Monoclinic Ti4InGa from first principles

The starting structure is a calculated one from the Alexandria database (agm005829817).

We optimised the atoms and lattice with plane-wave r2SCAN in our DFT code, keeping the symmetry. We then ran the hybrid HSE06 (our DFT code) on the result. For comparison we relaxed it with PBEsol (our DFT code) and the machine-learned potential SevenNet-0.

Computing times, on virtual CPUs of a shared AMD EPYC server
Method | k-points | One run
r2SCAN (our DFT code) | 12×12×5 | 88 s on 1 CPU
r2SCAN (GPAW) | 12×12×5 | not given
PBEsol (our DFT code) | 12×12×5 | 68 s on 1 CPU
mTASK (VASP) | 12×12×5 | not given
r2SCAN+SOC (our DFT code) | 12×12×5 | 1.8 min on 2 CPUs
HSE06 (our DFT code) | 11×11×5 | 72 s on 8 CPUs
SevenNet-0 | n/a | under 1 s on 1 CPU
One run is the wall time to compute the 6-atom cell from scratch, at fixed geometry with those k-points, plus any analysis of its bands, orbitals and charges, which differs between methods.

HSE06 tends to make a metal's bands too wide and its moments too large, so a GGA is often nearer to measurement. The density of states is a broadened average over interpolated bands, and can be 20% or more from the value at the Fermi level itself.

Monoclinic, C2/m (No. 12), with a = 9.947 Å, b = 3.056 Å, c = 7.313 Å, β = 111.5°
Ti 4i (0.332, 0, 0.177), 4i (0.335, 0, 0.657)
Ga 2c (0, 0, 1/2)
In 2a (0, 0, 0)

At 0 K, PBEsol finds no imaginary vibration at the zone centre, though SevenNet-0 finds a vibration that is very soft or unstable.

Formation energy (eV/atom): r2SCAN gives −0.294, PBEsol gives −0.282, SevenNet-0 gives −0.276
Volume per atom (Å³): r2SCAN gives 17.24, PBEsol gives 16.78, SevenNet-0 gives 17.58
Bulk modulus (GPa): PBEsol gives 121, SevenNet-0 gives 103
Density of states at E_F (states/eV per atom): r2SCAN gives 0.74, HSE06 gives 0.45, PBEsol gives 0.84
Shear modulus (GPa): PBEsol gives 59, SevenNet-0 gives 18
Debye temperature from elasticity (K): PBEsol gives 401, SevenNet-0 gives 226
Highest phonon at Γ (cm⁻¹): PBEsol gives 284, SevenNet-0 gives 225

It has no band gap in r2SCAN, and the states at the Fermi level are mainly Ti d. It has none in HSE06 either.